Relaxed structures: PtCd2Ag2

In PtCd2Ag2, every Cd atom was replaced by Zn or Au. Each began in the structure of PtCd2Ag2, and the atoms and the lattice relaxed within its symmetry.

PtCd2Ag2 (Cm), relaxed in HSEsol:
{"group": "Cm", "cell": {"a": 9.08, "b": 4.112, "c": 6.418, "beta": 133.96}, "sites": [["Ag", "2a", 0.1991, 0, 0.6009], ["Ag", "2a", 0.4019, 0, 0.2011], ["Cd", "2a", 0.1099, 0.5, 0.8115], ["Cd", "2a", 0.2883, 0.5, 0.3952], ["Pt", "2a", 0.0009, 0, 0.9914]]}

PtZn2Ag2 (started in Cm), relaxed in PBEsol (doubtful: it relaxed to a cell whose proportions differ from the given one's by over 8%):
{"group": "R3m", "cell": {"a": 4.357, "c": 13.673}, "sites": [["Ag", "3a", 0, 0, 0.5906], ["Ag", "3a", 0, 0, 0.8013], ["Pt", "3a", 0, 0, 0.0152], ["Zn", "3a", 0, 0, 0.2024], ["Zn", "3a", 0, 0, 0.3905]]}

PtZn2Ag2 (Cm), relaxed in HSE06:
{"group": "Cm", "cell": {"a": 7.632, "b": 4.407, "c": 5.306, "beta": 118.66}, "sites": [["Ag", "2a", 0.1977, 0, 0.593], ["Ag", "2a", 0.4072, 0, 0.2214], ["Pt", "2a", 0.484, 0.5, 0.9521], ["Zn", "2a", 0.1112, 0.5, 0.8338], ["Zn", "2a", 0.2999, 0.5, 0.3997]]}

PtZn2Ag2 (Cm), relaxed in HSEsol:
{"group": "Cm", "cell": {"a": 7.542, "b": 4.355, "c": 5.224, "beta": 118.76}, "sites": [["Ag", "2a", 0.1983, 0, 0.5951], ["Ag", "2a", 0.4084, 0, 0.2251], ["Pt", "2a", 0.4846, 0.5, 0.9539], ["Zn", "2a", 0.11, 0.5, 0.8301], ["Zn", "2a", 0.2986, 0.5, 0.3958]]}

PtAg2Au2 (Cm), relaxed in PBEsol:
{"group": "Cm", "cell": {"a": 8.974, "b": 4.053, "c": 6.34, "beta": 134.78}, "sites": [["Ag", "2a", 0.299, 0.5, 0.3996], ["Ag", "2a", 0.3993, 0, 0.1985], ["Au", "2a", 0.1021, 0.5, 0.8044], ["Au", "2a", 0.2014, 0, 0.599], ["Pt", "2a", 0.4982, 0.5, 0.9985]]}

PtAg2Au2 (Cm), relaxed in HSE06:
{"group": "Cm", "cell": {"a": 9.068, "b": 4.113, "c": 6.403, "beta": 134.63}, "sites": [["Ag", "2a", 0.2986, 0.5, 0.3996], ["Ag", "2a", 0.3992, 0, 0.1978], ["Au", "2a", 0.1023, 0.5, 0.8051], ["Au", "2a", 0.2027, 0, 0.6004], ["Pt", "2a", 0.4972, 0.5, 0.9971]]}

PtAg2Au2 (Cm), relaxed in HSEsol:
{"group": "Cm", "cell": {"a": 8.964, "b": 4.056, "c": 6.331, "beta": 134.67}, "sites": [["Ag", "2a", 0.2987, 0.5, 0.3994], ["Ag", "2a", 0.3994, 0, 0.1983], ["Au", "2a", 0.102, 0.5, 0.8044], ["Au", "2a", 0.2021, 0, 0.6001], ["Pt", "2a", 0.4978, 0.5, 0.9977]]}

PtAg2Au2 (Cm), held on the lattice of PtCd2Ag2, relaxed in r2SCAN:
{"group": "Cm", "cell": {"a": 9.163, "b": 4.161, "c": 6.48, "beta": 134.15}, "sites": [["Ag", "2a", 0.2017, 0, 0.6005], ["Ag", "2a", 0.3986, 0, 0.1974], ["Au", "2a", 0.1041, 0.5, 0.807], ["Au", "2a", 0.2962, 0.5, 0.3996], ["Pt", "2a", 0.4994, 0.5, 0.9955]]}

PtAg2Au2 (Cm), held on the lattice of PtCd2Ag2, relaxed in PBEsol:
{"group": "Cm", "cell": {"a": 9.071, "b": 4.12, "c": 6.412, "beta": 134.1}, "sites": [["Ag", "2a", 0.2014, 0, 0.6004], ["Ag", "2a", 0.3988, 0, 0.1977], ["Au", "2a", 0.1032, 0.5, 0.8057], ["Au", "2a", 0.2969, 0.5, 0.3996], ["Pt", "2a", 0.4996, 0.5, 0.9966]]}

PtAg2Au2 (Cm), held on the lattice of PtCd2Ag2, relaxed in HSE06:
{"group": "Cm", "cell": {"a": 9.222, "b": 4.165, "c": 6.52, "beta": 134.09}, "sites": [["Ag", "2a", 0.2024, 0, 0.6015], ["Ag", "2a", 0.3985, 0, 0.1966], ["Au", "2a", 0.1032, 0.5, 0.8078], ["Au", "2a", 0.296, 0.5, 0.3991], ["Pt", "2a", 0.4999, 0.5, 0.995]]}

PtAg2Au2 (Cm), held on the lattice of PtCd2Ag2, relaxed in HSEsol:
{"group": "Cm", "cell": {"a": 9.081, "b": 4.112, "c": 6.419, "beta": 133.97}, "sites": [["Ag", "2a", 0.202, 0, 0.6012], ["Ag", "2a", 0.3987, 0, 0.1971], ["Au", "2a", 0.1026, 0.5, 0.8061], ["Au", "2a", 0.2967, 0.5, 0.3992], ["Pt", "2a", 0.5, 0.5, 0.9963]]}
